Relaxed structures: MgSn5O6

Hydrostatic pressure was applied to MgSn5O6. The atoms and the lattice relaxed at each pressure.

MgSn5O6 (Cm), relaxed in r2SCAN+D3(BJ) (VASP):
{"group": "Cm", "cell": {"a": 10.81, "b": 5.372, "c": 7.171, "beta": 101.91}, "sites": [["Mg", "2a", 0.1251, 0, 0.8713], ["O", "4b", 0.0838, 0.2516, 0.6638], ["O", "4b", 0.2463, 0.2512, 0.0062], ["O", "4b", 0.4102, 0.249, 0.339], ["Sn", "2a", 0.075, 0, 0.4173], ["Sn", "2a", 0.2431, 0.5, 0.2475], ["Sn", "2a", 0.2474, 0.5, 0.7595], ["Sn", "2a", 0.4089, 0, 0.0969], ["Sn", "2a", 0.4199, 0, 0.5895]]}

MgSn5O6 (Cm), at 5 GPa, relaxed in r2SCAN+D3(BJ) (VASP):
{"group": "Cm", "cell": {"a": 10.228, "b": 5.287, "c": 6.898, "beta": 99.24}, "sites": [["Mg", "2a", 0.1167, 0, 0.8786], ["O", "4b", 0.0841, 0.2519, 0.6638], ["O", "4b", 0.2461, 0.2513, 0.0066], ["O", "4b", 0.4104, 0.2492, 0.3381], ["Sn", "2a", 0.0814, 0, 0.412], ["Sn", "2a", 0.238, 0.5, 0.2533], ["Sn", "2a", 0.2536, 0.5, 0.7551], ["Sn", "2a", 0.4137, 0, 0.0891], ["Sn", "2a", 0.4153, 0, 0.5949]]}

MgSn5O6 (Cm), at 5 GPa, relaxed in PBE+D3(BJ) (VASP):
{"group": "Cm", "cell": {"a": 10.198, "b": 5.342, "c": 6.9, "beta": 97.94}, "sites": [["Mg", "2a", 0.1179, 0, 0.8799], ["O", "4b", 0.0822, 0.2512, 0.666], ["O", "4b", 0.2466, 0.2509, 0.0062], ["O", "4b", 0.4109, 0.2493, 0.3374], ["Sn", "2a", 0.0827, 0, 0.4115], ["Sn", "2a", 0.2373, 0.5, 0.255], ["Sn", "2a", 0.2536, 0.5, 0.7519], ["Sn", "2a", 0.4129, 0, 0.5962], ["Sn", "2a", 0.4162, 0, 0.0864]]}

MgSn5O6 (Cm), at 10 GPa, relaxed in r2SCAN+D3(BJ) (VASP):
{"group": "Cm", "cell": {"a": 9.926, "b": 5.225, "c": 6.75, "beta": 98.13}, "sites": [["Mg", "2a", 0.1105, 0, 0.8832], ["O", "4b", 0.0849, 0.2519, 0.6636], ["O", "4b", 0.2453, 0.2512, 0.007], ["O", "4b", 0.4108, 0.2494, 0.3373], ["Sn", "2a", 0.0852, 0, 0.4089], ["Sn", "2a", 0.2355, 0.5, 0.2566], ["Sn", "2a", 0.2573, 0.5, 0.7539], ["Sn", "2a", 0.4134, 0, 0.5974], ["Sn", "2a", 0.4161, 0, 0.0843]]}

MgSn5O6 (Cm), at 10 GPa, relaxed in PBE+D3(BJ) (VASP):
{"group": "Cm", "cell": {"a": 9.877, "b": 5.277, "c": 6.749, "beta": 96.72}, "sites": [["Mg", "2a", 0.1109, 0, 0.8851], ["O", "4b", 0.0829, 0.2512, 0.6659], ["O", "4b", 0.2455, 0.2507, 0.007], ["O", "4b", 0.4117, 0.2495, 0.336], ["Sn", "2a", 0.0872, 0, 0.4084], ["Sn", "2a", 0.2349, 0.5, 0.2589], ["Sn", "2a", 0.2575, 0.5, 0.751], ["Sn", "2a", 0.4107, 0, 0.5981], ["Sn", "2a", 0.4186, 0, 0.0808]]}

MgSn5O6 (Cm), at 20 GPa, relaxed in r2SCAN+D3(BJ) (VASP):
{"group": "Cm", "cell": {"a": 9.568, "b": 5.125, "c": 6.554, "beta": 96.97}, "sites": [["Mg", "2a", 0.1017, 0, 0.8904], ["O", "4b", 0.0851, 0.2517, 0.6641], ["O", "4b", 0.2442, 0.2509, 0.0075], ["O", "4b", 0.4124, 0.2501, 0.3354], ["Sn", "2a", 0.0908, 0, 0.406], ["Sn", "2a", 0.2331, 0.5, 0.2611], ["Sn", "2a", 0.2612, 0.5, 0.7518], ["Sn", "2a", 0.4104, 0, 0.5993], ["Sn", "2a", 0.4192, 0, 0.0772]]}

MgSn5O6 (Cm), at 20 GPa, relaxed in PBE+D3(BJ) (VASP):
{"group": "Cm", "cell": {"a": 9.491, "b": 5.172, "c": 6.548, "beta": 95.38}, "sites": [["Mg", "2a", 0.1007, 0, 0.8926], ["O", "4b", 0.0831, 0.2512, 0.6665], ["O", "4b", 0.2431, 0.2502, 0.0086], ["O", "4b", 0.4145, 0.2504, 0.3328], ["Sn", "2a", 0.0941, 0, 0.4055], ["Sn", "2a", 0.2329, 0.5, 0.2652], ["Sn", "2a", 0.2616, 0.5, 0.7502], ["Sn", "2a", 0.4077, 0, 0.5987], ["Sn", "2a", 0.4217, 0, 0.0719]]}
